Relaxed structures: BaRuO3

In BaRuO3, one Ba atom in 7 was replaced by Na, Rb or Pb. All runs used one cell of 35 atoms, in which the atoms and the lattice relaxed.

Na substituting for Ba in BaRuO3 (Pm-3m), 1 in 7, spin-polarized, relaxed in PBEsol:
{"group": "R-3", "cell": {"a": 14.794, "c": 6.852}, "sites": [["Ba", "18f", 0.0469, 0.8099, 0.6679], ["Na", "3a", 0, 0, 0], ["O", "9e", 0, 0.5, 0], ["O", "18f", 0.0237, 0.9046, 0.3349], ["O", "18f", 0.0239, 0.4046, 0.3327], ["O", "18f", 0.0719, 0.2155, 0.9999], ["Ru", "3b", 0, 0, 0.5], ["Ru", "18f", 0.0472, 0.811, 0.1656]]}

Rb substituting for Ba in BaRuO3 (Pm-3m), 1 in 7, spin-polarized, relaxed in PBEsol:
{"group": "R-3", "cell": {"a": 14.839, "c": 6.872}, "sites": [["Ba", "18f", 0.0469, 0.8096, 0.668], ["O", "9e", 0, 0.5, 0], ["O", "18f", 0.0239, 0.903, 0.339], ["O", "18f", 0.024, 0.4042, 0.3312], ["O", "18f", 0.0733, 0.219, 0.9996], ["Rb", "3a", 0, 0, 0], ["Ru", "3b", 0, 0, 0.5], ["Ru", "18f", 0.0472, 0.8105, 0.1663]]}

Pb substituting for Ba in BaRuO3 (Pm-3m), 1 in 7, spin-polarized, relaxed in PBEsol:
35
Lattice="2.2926 3.2422 5.6156 2.2918 8.102 -2.8055 -6.8746 4.8603 -2.8074" pbc="T T T"
O -3.404 12.172 -4.23
O -5.726 6.474 -2.8
Ru -4.586 8.098 -2.806
Ba -1.163 8.085 -2.809
Ru 2.282 8.104 -2.801
O -3.442 9.725 -2.827
Ru -2.294 11.346 -2.81
O -3.435 2.442 -1.408
O -1.114 5.688 -1.392
O -3.452 7.327 -1.384
O 1.123 8.903 -1.402
O -1.167 10.51 -1.397
O -3.46 12.147 -1.411
Ba -1.163 3.249 -0.017
O -3.439 4.852 0.04
Ba -5.722 6.473 -0.017
Ru -2.313 6.459 -0.041
Ba 1.14 6.486 0.01
Ba -3.435 9.725 0.008
Ru -0.001 9.731 0
O 1.139 11.355 -0.016
Ba -1.146 12.973 0.006
O -1.151 8.098 0.086
O 1.125 4.069 1.386
O -1.154 5.748 1.444
O -3.369 7.317 1.442
O 1.13 8.918 1.413
O -1.145 10.496 1.431
O -3.439 12.136 1.395
Pb -1.213 8.01 2.647
Ru 0.001 4.859 2.811
O 1.103 6.511 2.814
Ru 2.283 8.105 2.809
O 3.455 9.714 2.791
O 1.153 4.038 4.203
